Relaxed structures: Ti2NbSi2

A uniaxial stress strained Ti2NbSi2 along [110]. Positive strain is tensile. Indices refer to the conventional cell of the ordered crystal (P4/mbm). The atoms and the rest of the lattice relaxed, so that the only stress is the imposed one.

Ti2NbSi2 (P4/mbm), relaxed in rev-vdW-DF2 (VASP):
{"group": "P4/mbm", "cell": {"a": 6.711, "c": 3.401}, "sites": [["Nb", "2b", 0, 0, 0.5], ["Si", "4h", 0.126, 0.374, 0.5], ["Ti", "4g", 0.1732, 0.6732, 0]]}

Ti2NbSi2 (P4/mbm), relaxed in OFR2 (VASP):
{"group": "P4/mbm", "cell": {"a": 6.675, "c": 3.401}, "sites": [["Nb", "2b", 0, 0, 0.5], ["Si", "4h", 0.126, 0.374, 0.5], ["Ti", "4g", 0.1729, 0.6729, 0]]}

Ti2NbSi2 (P4/mbm), relaxed in HSE12s+SOC (our DFT code):
{"group": "P4/mbm", "cell": {"a": 6.653, "c": 3.418}, "sites": [["Nb", "2b", 0, 0, 0.5], ["Si", "4h", 0.1261, 0.3739, 0.5], ["Ti", "4g", 0.1726, 0.6726, 0]]}

Ti2NbSi2 (P4/mbm), relaxed in WC (SIESTA):
{"group": "P4/mbm", "cell": {"a": 6.695, "c": 3.391}, "sites": [["Nb", "2b", 0, 0, 0.5], ["Si", "4h", 0.1261, 0.3739, 0.5], ["Ti", "4g", 0.1732, 0.6732, 0]]}

Ti2NbSi2 (P4/mbm), -3% uniaxial strain along [110], relaxed in r2SCAN (our DFT code):
{"group": "Cmmm", "cell": {"a": 9.192, "b": 9.536, "c": 3.459}, "sites": [["Nb", "4f", 0.25, 0.25, 0.5], ["Si", "4h", 0.1266, 0, 0.5], ["Si", "4j", 0, 0.3751, 0.5], ["Ti", "4g", 0.1722, 0.5, 0], ["Ti", "4i", 0, 0.1735, 0]]}

Ti2NbSi2 (P4/mbm), -3% uniaxial strain along [110], relaxed in PBEsol (our DFT code):
{"group": "Cmmm", "cell": {"a": 9.158, "b": 9.505, "c": 3.411}, "sites": [["Nb", "4f", 0.25, 0.25, 0.5], ["Si", "4h", 0.1271, 0, 0.5], ["Si", "4j", 0, 0.3747, 0.5], ["Ti", "4g", 0.1722, 0.5, 0], ["Ti", "4i", 0, 0.1737, 0]]}

Ti2NbSi2 (P4/mbm), -3% uniaxial strain along [110], relaxed in r2SCAN+SOC (our DFT code):
{"group": "Cmmm", "cell": {"a": 9.192, "b": 9.537, "c": 3.458}, "sites": [["Nb", "4f", 0.25, 0.25, 0.5], ["Si", "4h", 0.1266, 0, 0.5], ["Si", "4j", 0, 0.3751, 0.5], ["Ti", "4g", 0.1723, 0.5, 0], ["Ti", "4i", 0, 0.1736, 0]]}

Ti2NbSi2 (P4/mbm), -3% uniaxial strain along [110], relaxed in OFR2 (VASP):
{"group": "Cmmm", "cell": {"a": 9.157, "b": 9.502, "c": 3.443}, "sites": [["Nb", "4f", 0.25, 0.25, 0.5], ["Si", "4h", 0.1269, 0, 0.5], ["Si", "4j", 0, 0.3748, 0.5], ["Ti", "4g", 0.1721, 0.5, 0], ["Ti", "4i", 0, 0.1735, 0]]}

Ti2NbSi2 (P4/mbm), -3% uniaxial strain along [110], relaxed in HSE06 (our DFT code):
{"group": "Cmmm", "cell": {"a": 9.148, "b": 9.482, "c": 3.462}, "sites": [["Nb", "4f", 0.25, 0.25, 0.5], ["Si", "4h", 0.1271, 0, 0.5], ["Si", "4j", 0, 0.3746, 0.5], ["Ti", "4g", 0.1718, 0.5, 0], ["Ti", "4i", 0, 0.173, 0]]}

Ti2NbSi2 (P4/mbm), -3% uniaxial strain along [110], relaxed in HSE12s+SOC (our DFT code):
{"group": "Cmmm", "cell": {"a": 9.127, "b": 9.463, "c": 3.465}, "sites": [["Nb", "4f", 0.25, 0.25, 0.5], ["Si", "4h", 0.127, 0, 0.5], ["Si", "4j", 0, 0.3748, 0.5], ["Ti", "4g", 0.1719, 0.5, 0], ["Ti", "4i", 0, 0.173, 0]]}

Ti2NbSi2 (P4/mbm), -1.5% uniaxial strain along [110], relaxed in r2SCAN (our DFT code):
{"group": "Cmmm", "cell": {"a": 9.334, "b": 9.506, "c": 3.437}, "sites": [["Nb", "4f", 0.25, 0.25, 0.5], ["Si", "4h", 0.126, 0, 0.5], ["Si", "4j", 0, 0.3747, 0.5], ["Ti", "4g", 0.1726, 0.5, 0], ["Ti", "4i", 0, 0.1733, 0]]}

Ti2NbSi2 (P4/mbm), -1.5% uniaxial strain along [110], relaxed in PBEsol (our DFT code):
{"group": "Cmmm", "cell": {"a": 9.299, "b": 9.473, "c": 3.391}, "sites": [["Nb", "4f", 0.25, 0.25, 0.5], ["Si", "4h", 0.1266, 0, 0.5], ["Si", "4j", 0, 0.3742, 0.5], ["Ti", "4g", 0.1726, 0.5, 0], ["Ti", "4i", 0, 0.1734, 0]]}

Ti2NbSi2 (P4/mbm), -1.5% uniaxial strain along [110], relaxed in r2SCAN+SOC (our DFT code):
{"group": "Cmmm", "cell": {"a": 9.334, "b": 9.506, "c": 3.436}, "sites": [["Nb", "4f", 0.25, 0.25, 0.5], ["Si", "4h", 0.1261, 0, 0.5], ["Si", "4j", 0, 0.3747, 0.5], ["Ti", "4g", 0.1727, 0.5, 0], ["Ti", "4i", 0, 0.1734, 0]]}

Ti2NbSi2 (P4/mbm), -1.5% uniaxial strain along [110], relaxed in OFR2 (VASP):
{"group": "Cmmm", "cell": {"a": 9.299, "b": 9.47, "c": 3.421}, "sites": [["Nb", "4f", 0.25, 0.25, 0.5], ["Si", "4h", 0.1264, 0, 0.5], ["Si", "4j", 0, 0.3744, 0.5], ["Ti", "4g", 0.1725, 0.5, 0], ["Ti", "4i", 0, 0.1732, 0]]}

Ti2NbSi2 (P4/mbm), -1.5% uniaxial strain along [110], relaxed in HSE06 (our DFT code):
{"group": "Cmmm", "cell": {"a": 9.289, "b": 9.454, "c": 3.437}, "sites": [["Nb", "4f", 0.25, 0.25, 0.5], ["Si", "4h", 0.1266, 0, 0.5], ["Si", "4j", 0, 0.3741, 0.5], ["Ti", "4g", 0.1721, 0.5, 0], ["Ti", "4i", 0, 0.1728, 0]]}

Ti2NbSi2 (P4/mbm), -1.5% uniaxial strain along [110], relaxed in HSE12s+SOC (our DFT code):
{"group": "Cmmm", "cell": {"a": 9.268, "b": 9.432, "c": 3.443}, "sites": [["Nb", "4f", 0.25, 0.25, 0.5], ["Si", "4h", 0.1264, 0, 0.5], ["Si", "4j", 0, 0.3743, 0.5], ["Ti", "4g", 0.1721, 0.5, 0], ["Ti", "4i", 0, 0.1727, 0]]}

Ti2NbSi2 (P4/mbm), +1.5% uniaxial strain along [110], relaxed in r2SCAN (our DFT code):
{"group": "Cmmm", "cell": {"a": 9.449, "b": 9.619, "c": 3.399}, "sites": [["Nb", "4f", 0.25, 0.25, 0.5], ["Si", "4h", 0.1259, 0.5, 0.5], ["Si", "4j", 0, 0.1253, 0.5], ["Ti", "4g", 0.1727, 0, 0], ["Ti", "4i", 0, 0.3266, 0]]}

Ti2NbSi2 (P4/mbm), +1.5% uniaxial strain along [110], relaxed in PBEsol (our DFT code):
{"group": "Cmmm", "cell": {"a": 9.409, "b": 9.583, "c": 3.357}, "sites": [["Nb", "4f", 0.25, 0.25, 0.5], ["Si", "4h", 0.1264, 0.5, 0.5], ["Si", "4j", 0, 0.1257, 0.5], ["Ti", "4g", 0.1726, 0, 0], ["Ti", "4i", 0, 0.3266, 0]]}

Ti2NbSi2 (P4/mbm), +1.5% uniaxial strain along [110], relaxed in r2SCAN+SOC (our DFT code):
{"group": "Cmmm", "cell": {"a": 9.449, "b": 9.619, "c": 3.397}, "sites": [["Nb", "4f", 0.25, 0.25, 0.5], ["Si", "4h", 0.1258, 0.5, 0.5], ["Si", "4j", 0, 0.1253, 0.5], ["Ti", "4g", 0.1728, 0, 0], ["Ti", "4i", 0, 0.3265, 0]]}

Ti2NbSi2 (P4/mbm), +1.5% uniaxial strain along [110], relaxed in OFR2 (VASP):
{"group": "Cmmm", "cell": {"a": 9.411, "b": 9.582, "c": 3.383}, "sites": [["Nb", "4f", 0.25, 0.25, 0.5], ["Si", "4h", 0.1262, 0.5, 0.5], ["Si", "4j", 0, 0.1256, 0.5], ["Ti", "4g", 0.1726, 0, 0], ["Ti", "4i", 0, 0.3267, 0]]}

Ti2NbSi2 (P4/mbm), +1.5% uniaxial strain along [110], relaxed in HSE06 (our DFT code):
{"group": "Cmmm", "cell": {"a": 9.402, "b": 9.572, "c": 3.395}, "sites": [["Nb", "4f", 0.25, 0.25, 0.5], ["Si", "4h", 0.1265, 0.5, 0.5], ["Si", "4j", 0, 0.126, 0.5], ["Ti", "4g", 0.1724, 0, 0], ["Ti", "4i", 0, 0.3269, 0]]}

Ti2NbSi2 (P4/mbm), +1.5% uniaxial strain along [110], relaxed in HSE12s+SOC (our DFT code):
{"group": "Cmmm", "cell": {"a": 9.383, "b": 9.55, "c": 3.397}, "sites": [["Nb", "4f", 0.25, 0.25, 0.5], ["Si", "4h", 0.1263, 0.5, 0.5], ["Si", "4j", 0, 0.1258, 0.5], ["Ti", "4g", 0.1723, 0, 0], ["Ti", "4i", 0, 0.3269, 0]]}

Ti2NbSi2 (P4/mbm), +3% uniaxial strain along [110], relaxed in r2SCAN (our DFT code):
{"group": "Cmmm", "cell": {"a": 9.422, "b": 9.761, "c": 3.381}, "sites": [["Nb", "4f", 0.25, 0.25, 0.5], ["Si", "4h", 0.126, 0.5, 0.5], ["Si", "4j", 0, 0.125, 0.5], ["Ti", "4g", 0.1723, 0, 0], ["Ti", "4i", 0, 0.3263, 0]]}

Ti2NbSi2 (P4/mbm), +3% uniaxial strain along [110], relaxed in PBEsol (our DFT code):
{"group": "Cmmm", "cell": {"a": 9.381, "b": 9.724, "c": 3.34}, "sites": [["Nb", "4f", 0.25, 0.25, 0.5], ["Si", "4h", 0.1265, 0.5, 0.5], ["Si", "4j", 0, 0.1255, 0.5], ["Ti", "4g", 0.1722, 0, 0], ["Ti", "4i", 0, 0.3263, 0]]}

Ti2NbSi2 (P4/mbm), +3% uniaxial strain along [110], relaxed in rev-vdW-DF2 (VASP):
{"group": "Cmmm", "cell": {"a": 9.431, "b": 9.776, "c": 3.368}, "sites": [["Nb", "4f", 0.25, 0.25, 0.5], ["Si", "4h", 0.1264, 0.5, 0.5], ["Si", "4j", 0, 0.1254, 0.5], ["Ti", "4g", 0.1724, 0, 0], ["Ti", "4i", 0, 0.3261, 0]]}

Ti2NbSi2 (P4/mbm), +3% uniaxial strain along [110], relaxed in r2SCAN+SOC (our DFT code):
{"group": "Cmmm", "cell": {"a": 9.424, "b": 9.761, "c": 3.379}, "sites": [["Nb", "4f", 0.25, 0.25, 0.5], ["Si", "4h", 0.1259, 0.5, 0.5], ["Si", "4j", 0, 0.125, 0.5], ["Ti", "4g", 0.1724, 0, 0], ["Ti", "4i", 0, 0.3262, 0]]}

Ti2NbSi2 (P4/mbm), +3% uniaxial strain along [110], relaxed in OFR2 (VASP):
{"group": "Cmmm", "cell": {"a": 9.383, "b": 9.724, "c": 3.366}, "sites": [["Nb", "4f", 0.25, 0.25, 0.5], ["Si", "4h", 0.1263, 0.5, 0.5], ["Si", "4j", 0, 0.1253, 0.5], ["Ti", "4g", 0.1722, 0, 0], ["Ti", "4i", 0, 0.3264, 0]]}

Ti2NbSi2 (P4/mbm), +3% uniaxial strain along [110], relaxed in HSE06 (our DFT code):
{"group": "Cmmm", "cell": {"a": 9.375, "b": 9.713, "c": 3.379}, "sites": [["Nb", "4f", 0.25, 0.25, 0.5], ["Si", "4h", 0.1266, 0.5, 0.5], ["Si", "4j", 0, 0.1257, 0.5], ["Ti", "4g", 0.172, 0, 0], ["Ti", "4i", 0, 0.3266, 0]]}

Ti2NbSi2 (P4/mbm), +3% uniaxial strain along [110], relaxed in HSE12s+SOC (our DFT code):
{"group": "Cmmm", "cell": {"a": 9.356, "b": 9.691, "c": 3.38}, "sites": [["Nb", "4f", 0.25, 0.25, 0.5], ["Si", "4h", 0.1265, 0.5, 0.5], ["Si", "4j", 0, 0.1255, 0.5], ["Ti", "4g", 0.172, 0, 0], ["Ti", "4i", 0, 0.3266, 0]]}

Ti2NbSi2 (P4/mbm), +3% uniaxial strain along [110], relaxed in WC (SIESTA):
{"group": "Cmmm", "cell": {"a": 9.411, "b": 9.752, "c": 3.356}, "sites": [["Nb", "4f", 0.25, 0.25, 0.5], ["Si", "4h", 0.1265, 0.5, 0.5], ["Si", "4j", 0, 0.1255, 0.5], ["Ti", "4g", 0.1724, 0, 0], ["Ti", "4i", 0, 0.3262, 0]]}

Ti2NbSi2 (P4/mbm), +3% uniaxial strain along [110], other dimensions held, relaxed in r2SCAN (our DFT code):
{"group": "Cmmm", "cell": {"a": 9.477, "b": 9.761, "c": 3.417}, "sites": [["Nb", "4f", 0.25, 0.25, 0.5], ["Si", "4h", 0.1261, 0.5, 0.5], ["Si", "4j", 0, 0.1252, 0.5], ["Ti", "4g", 0.1724, 0, 0], ["Ti", "4i", 0, 0.3264, 0]]}

Ti2NbSi2 (P4/mbm), +3% uniaxial strain along [110], other dimensions held, relaxed in PBEsol (our DFT code):
{"group": "Cmmm", "cell": {"a": 9.441, "b": 9.724, "c": 3.373}, "sites": [["Nb", "4f", 0.25, 0.25, 0.5], ["Si", "4h", 0.1266, 0.5, 0.5], ["Si", "4j", 0, 0.1257, 0.5], ["Ti", "4g", 0.1722, 0, 0], ["Ti", "4i", 0, 0.3265, 0]]}

Ti2NbSi2 (P4/mbm), +3% uniaxial strain along [110], other dimensions held, relaxed in r2SCAN+SOC (our DFT code):
{"group": "Cmmm", "cell": {"a": 9.477, "b": 9.761, "c": 3.416}, "sites": [["Nb", "4f", 0.25, 0.25, 0.5], ["Si", "4h", 0.126, 0.5, 0.5], ["Si", "4j", 0, 0.1252, 0.5], ["Ti", "4g", 0.1724, 0, 0], ["Ti", "4i", 0, 0.3264, 0]]}

Ti2NbSi2 (P4/mbm), +3% uniaxial strain along [110], other dimensions held, relaxed in OFR2 (VASP):
{"group": "Cmmm", "cell": {"a": 9.441, "b": 9.724, "c": 3.401}, "sites": [["Nb", "4f", 0.25, 0.25, 0.5], ["Si", "4h", 0.1264, 0.5, 0.5], ["Si", "4j", 0, 0.1255, 0.5], ["Ti", "4g", 0.1722, 0, 0], ["Ti", "4i", 0, 0.3265, 0]]}

Ti2NbSi2 (P4/mbm), +3% uniaxial strain along [110], other dimensions held, relaxed in HSE06 (our DFT code):
{"group": "Cmmm", "cell": {"a": 9.431, "b": 9.713, "c": 3.413}, "sites": [["Nb", "4f", 0.25, 0.25, 0.5], ["Si", "4h", 0.1267, 0.5, 0.5], ["Si", "4j", 0, 0.1259, 0.5], ["Ti", "4g", 0.172, 0, 0], ["Ti", "4i", 0, 0.3268, 0]]}

Ti2NbSi2 (P4/mbm), +3% uniaxial strain along [110], other dimensions held, relaxed in HSE12s+SOC (our DFT code):
{"group": "Cmmm", "cell": {"a": 9.409, "b": 9.691, "c": 3.417}, "sites": [["Nb", "4f", 0.25, 0.25, 0.5], ["Si", "4h", 0.1265, 0.5, 0.5], ["Si", "4j", 0, 0.1257, 0.5], ["Ti", "4g", 0.172, 0, 0], ["Ti", "4i", 0, 0.3268, 0]]}
